Trigonal Ag3VSSe3 from first principles

The starting structure is a calculated one from the Open Quantum Materials Database.

The geometry is from HSE06 (our DFT code, 420 eV cutoff) under symmetry constraints. Single-point runs followed with MS2 (GPAW). Values from r2SCAN (our DFT code) and the machine-learned potential PET-OMat-S+D3(BJ) follow a separate relaxation.

Computing times, on virtual CPUs of a shared AMD EPYC server
Method | k-points | One run
HSE06 (our DFT code) | 4×4×4 | 2.1 min on 2 CPUs
r2SCAN (our DFT code) | 5×5×5 | 65 s on 1 CPU
MS2 (GPAW) | 5×5×5 | not given
TASK (VASP) | 5×5×5 | not given
HSE12s (our DFT code) | 3×3×3 | 2.2 min on 1 CPU
PET-OMat-S+D3(BJ) | n/a | under 1 s on 1 CPU
One run is the wall time to compute the 8-atom cell from scratch, at fixed geometry with those k-points, plus any analysis of its bands, orbitals and charges, which differs between methods. Semilocal runs correct the energies, forces and stresses of HSE06 (our DFT code) and HSE12s (our DFT code) for a coarse k-mesh, and a single run's time leaves them out.

The formation energy's elemental references include the S8 molecule.

{"space_group": "R3m (No. 160, hexagonal axes)", "abc_angstrom": [8.635, 8.635, 11.037], "angles": [90, 90, 120], "sites": [["S", "3a", 0, 0, 0.9697], ["V", "3a", 0, 0, 0.1677], ["Se", "9b", 0.1488, 0.2975, 0.2379], ["Ag", "9b", 0.1664, 0.3328, 0.0017]]}

Property | HSE06 | r2SCAN | PET-OMat-S+D3(BJ) | MS2
Band gap (eV) | 1.55 | 0.74 | n/a | 0.81
Formation energy (eV/atom) | −0.456 | −0.418 | −0.236 | n/a
Volume per atom (Å³) | 29.69 | 28.51 | 26.81 | n/a
Bulk modulus (GPa) | 20 | 23 | 24 | n/a
Harmonic-mean hole mass (m_e) | n/a | 0.67 | n/a | n/a
Shear modulus (GPa) | 9 | 8 | 8 | n/a
Debye temperature from elasticity (K) | 148 | 147 | 139 | n/a
Highest TO phonon at Γ (cm⁻¹) | n/a | n/a | 390 | n/a

In HSE06 the gap is indirect.

At 0 K, PBEsol in our DFT code finds no imaginary vibration at the zone centre.